Relaxed structures: LaNb2Ru3

In LaNb2Ru3, a fraction x of the Nb atoms was replaced by Ta. Every composition used one cell of 12 atoms with 4 of these sites, and the atoms and the lattice relaxed.

LaNb2Ru3 (P4/mmm), relaxed in BEEF-vdW (VASP):
{"group": "P4/mmm", "cell": {"a": 3.188, "c": 10.79}, "sites": [["La", "1a", 0, 0, 0], ["Nb", "2g", 0, 0, 0.3455], ["Ru", "1d", 0.5, 0.5, 0.5], ["Ru", "2h", 0.5, 0.5, 0.2173]]}

LaNb2Ru3 (P4/mmm), relaxed in HSE03 (our DFT code):
{"group": "P4/mmm", "cell": {"a": 3.158, "c": 10.721}, "sites": [["La", "1a", 0, 0, 0], ["Nb", "2g", 0, 0, 0.3454], ["Ru", "1d", 0.5, 0.5, 0.5], ["Ru", "2h", 0.5, 0.5, 0.2214]]}

La2TaNb3Ru6 (I4mm), relaxed in PBEsol (our DFT code):
{"group": "I4mm", "cell": {"a": 4.429, "c": 21.439}, "sites": [["La", "2a", 0, 0, 0.5075], ["La", "2a", 0, 0, 0.9923], ["Nb", "2a", 0, 0, 0.1722], ["Nb", "2a", 0, 0, 0.3278], ["Nb", "2a", 0, 0, 0.6734], ["Ru", "4b", 0, 0.5, 0.1089], ["Ru", "4b", 0, 0.5, 0.2501], ["Ru", "4b", 0, 0.5, 0.3913], ["Ta", "2a", 0, 0, 0.8263]]}

La2TaNb3Ru6 (I4mm), relaxed in BEEF-vdW (VASP):
{"group": "I4mm", "cell": {"a": 4.502, "c": 21.679}, "sites": [["La", "2a", 0, 0, 0.5064], ["La", "2a", 0, 0, 0.9932], ["Nb", "2a", 0, 0, 0.1724], ["Nb", "2a", 0, 0, 0.3276], ["Nb", "2a", 0, 0, 0.6734], ["Ru", "4b", 0, 0.5, 0.1091], ["Ru", "4b", 0, 0.5, 0.2501], ["Ru", "4b", 0, 0.5, 0.3911], ["Ta", "2a", 0, 0, 0.8262]]}

La2TaNb3Ru6 (I4mm), relaxed in HSE03 (our DFT code):
{"group": "I4mm", "cell": {"a": 4.455, "c": 21.73}, "sites": [["La", "2a", 0, 0, 0.5122], ["La", "2a", 0, 0, 0.9874], ["Nb", "2a", 0, 0, 0.1726], ["Nb", "2a", 0, 0, 0.3275], ["Nb", "2a", 0, 0, 0.6744], ["Ru", "4b", 0, 0.5, 0.1122], ["Ru", "4b", 0, 0.5, 0.25], ["Ru", "4b", 0, 0.5, 0.3882], ["Ta", "2a", 0, 0, 0.8251]]}

LaTaNbRu3 (I4/mmm), relaxed in PBEsol (our DFT code):
{"group": "I4/mmm", "cell": {"a": 4.434, "c": 21.336}, "sites": [["La", "2a", 0, 0, 0], ["La", "2b", 0, 0, 0.5], ["Nb", "4e", 0, 0, 0.3277], ["Ru", "4d", 0, 0.5, 0.25], ["Ru", "8g", 0, 0.5, 0.1083], ["Ta", "4e", 0, 0, 0.1727]]}

LaTaNbRu3 (I4/mmm), relaxed in BEEF-vdW (VASP):
{"group": "I4/mmm", "cell": {"a": 4.505, "c": 21.606}, "sites": [["La", "2a", 0, 0, 0], ["La", "2b", 0, 0, 0.5], ["Nb", "4e", 0, 0, 0.3275], ["Ru", "4d", 0, 0.5, 0.25], ["Ru", "8g", 0, 0.5, 0.1086], ["Ta", "4e", 0, 0, 0.1729]]}

LaTaNbRu3 (I4/mmm), relaxed in r2SCAN+SOC (our DFT code):
{"group": "I4/mmm", "cell": {"a": 4.473, "c": 21.537}, "sites": [["La", "2a", 0, 0, 0], ["La", "2b", 0, 0, 0.5], ["Nb", "4e", 0, 0, 0.3274], ["Ru", "4d", 0, 0.5, 0.25], ["Ru", "8g", 0, 0.5, 0.1098], ["Ta", "4e", 0, 0, 0.1731]]}

LaTaNbRu3 (I4/mmm), relaxed in HSE06 (our DFT code):
{"group": "I4/mmm", "cell": {"a": 4.463, "c": 21.46}, "sites": [["La", "2a", 0, 0, 0], ["La", "2b", 0, 0, 0.5], ["Nb", "4e", 0, 0, 0.3277], ["Ru", "4d", 0, 0.5, 0.25], ["Ru", "8g", 0, 0.5, 0.1105], ["Ta", "4e", 0, 0, 0.173]]}

LaTaNbRu3 (I4/mmm), relaxed in HSE03 (our DFT code):
{"group": "I4/mmm", "cell": {"a": 4.464, "c": 21.468}, "sites": [["La", "2a", 0, 0, 0], ["La", "2b", 0, 0, 0.5], ["Nb", "4e", 0, 0, 0.3276], ["Ru", "4d", 0, 0.5, 0.25], ["Ru", "8g", 0, 0.5, 0.1104], ["Ta", "4e", 0, 0, 0.173]]}

La2Ta3NbRu6 (I4mm), relaxed in PBEsol (our DFT code):
{"group": "I4mm", "cell": {"a": 4.426, "c": 21.486}, "sites": [["La", "2a", 0, 0, 0.5083], ["La", "2a", 0, 0, 0.9915], ["Nb", "2a", 0, 0, 0.172], ["Ru", "4b", 0, 0.5, 0.1089], ["Ru", "4b", 0, 0.5, 0.2501], ["Ru", "4b", 0, 0.5, 0.3912], ["Ta", "2a", 0, 0, 0.3275], ["Ta", "2a", 0, 0, 0.6736], ["Ta", "2a", 0, 0, 0.8264]]}

La2Ta3NbRu6 (I4mm), relaxed in BEEF-vdW (VASP):
{"group": "I4mm", "cell": {"a": 4.498, "c": 21.746}, "sites": [["La", "2a", 0, 0, 0.5079], ["La", "2a", 0, 0, 0.992], ["Nb", "2a", 0, 0, 0.1722], ["Ru", "4b", 0, 0.5, 0.1092], ["Ru", "4b", 0, 0.5, 0.2501], ["Ru", "4b", 0, 0.5, 0.3909], ["Ta", "2a", 0, 0, 0.3274], ["Ta", "2a", 0, 0, 0.6738], ["Ta", "2a", 0, 0, 0.8263]]}

La2Ta3NbRu6 (I4mm), relaxed in HSE03 (our DFT code):
{"group": "I4mm", "cell": {"a": 4.453, "c": 21.791}, "sites": [["La", "2a", 0, 0, 0.5131], ["La", "2a", 0, 0, 0.9866], ["Nb", "2a", 0, 0, 0.1723], ["Ru", "4b", 0, 0.5, 0.1122], ["Ru", "4b", 0, 0.5, 0.2501], ["Ru", "4b", 0, 0.5, 0.3882], ["Ta", "2a", 0, 0, 0.327], ["Ta", "2a", 0, 0, 0.6748], ["Ta", "2a", 0, 0, 0.8253]]}

LaTa2Ru3 (P4/mmm), relaxed in BEEF-vdW (VASP):
{"group": "P4/mmm", "cell": {"a": 3.183, "c": 10.819}, "sites": [["La", "1a", 0, 0, 0], ["Ru", "1d", 0.5, 0.5, 0.5], ["Ru", "2h", 0.5, 0.5, 0.2172], ["Ta", "2g", 0, 0, 0.3454]]}

LaTa2Ru3 (P4/mmm), relaxed in r2SCAN+SOC (our DFT code):
{"group": "P4/mmm", "cell": {"a": 3.158, "c": 10.78}, "sites": [["La", "1a", 0, 0, 0], ["Ru", "1d", 0.5, 0.5, 0.5], ["Ru", "2h", 0.5, 0.5, 0.2196], ["Ta", "2g", 0, 0, 0.3458]]}

LaTa2Ru3 (P4/mmm), relaxed in HSE03 (our DFT code):
{"group": "P4/mmm", "cell": {"a": 3.155, "c": 10.749}, "sites": [["La", "1a", 0, 0, 0], ["Ru", "1d", 0.5, 0.5, 0.5], ["Ru", "2h", 0.5, 0.5, 0.2206], ["Ta", "2g", 0, 0, 0.3454]]}
